HfZrIn6 (P4/mmm)

HfZrIn6 was modelled from ZrIn3 (I4/mmm) by making a 2 + 2 superlattice of Zr and Hf (001) planes, then rearranging the Hf and Zr atoms into a pattern of space group P4/mmm.

How was it computed?
r2SCAN: meta-GGA DFT (VASP), gave the structure
PBEsol: plane-wave DFT (VASP), relaxed for itself
PET-MAD-S 1.6: machine-learned potential, relaxed for itself

Computing times, on virtual CPUs of a shared Intel Xeon server
Method | k-points | One run
r2SCAN (VASP) | 8×8×2 | not given
r2SCAN (GPAW) | 8×8×2 | 16 min on 8 CPUs
PBEsol (VASP) | 8×8×2 | not given
PET-MAD-S 1.6 | n/a | under 1 s on 1 CPU
One run is the wall time to compute the 16-atom cell from scratch, at fixed geometry with those k-points, plus any analysis of its bands, orbitals and charges, which differs between methods.

The density of states is a broadened average over interpolated bands, and can be 20% or more from the value at the Fermi level itself. The k-mesh alone can make changes of about 3% in the density of states, so its trend here is hardly resolved.

Where are the atoms?
The crystal is tetragonal (P4/mmm). Its primitive cell in fractional coordinates:
a, b, c = 4.314, 4.314, 19.053 Å; α, β, γ = 90°, 90°, 90°
Hf 0 0 0.8804
Hf 0 0 0.1183
Zr 0.5 0.5 0.3794
Zr 0.5 0.5 0.6193
In 0.5 0 0.9994
In 0 0.5 0.4994
In 0 0.5 0.9994
In 0.5 0 0.4994
In 0.5 0 0.7506
In 0 0.5 0.2481
In 0 0.5 0.7506
In 0.5 0 0.2481
In 0 0 0.6234
In 0.5 0.5 0.1226
In 0.5 0.5 0.8761
In 0 0 0.3753

What is known of its stability?
At 0 K, PET-MAD-S 1.6 finds no imaginary vibration in a supercell of 64 atoms.

What does the calculation predict?
Property | Method and value
Formation energy (eV/atom) | r2SCAN gives −0.244, PBEsol gives −0.221, PET-MAD-S 1.6 gives −0.263
Volume per atom (Å³) | r2SCAN gives 22.16, PBEsol gives 21.62, PET-MAD-S 1.6 gives 22.06
Bulk modulus (GPa) | PET-MAD-S 1.6 gives 76
Density of states within 0.4 eV of E_F (states/eV per atom) | r2SCAN gives 0.29, PBEsol gives 0.32

It has no band gap in r2SCAN.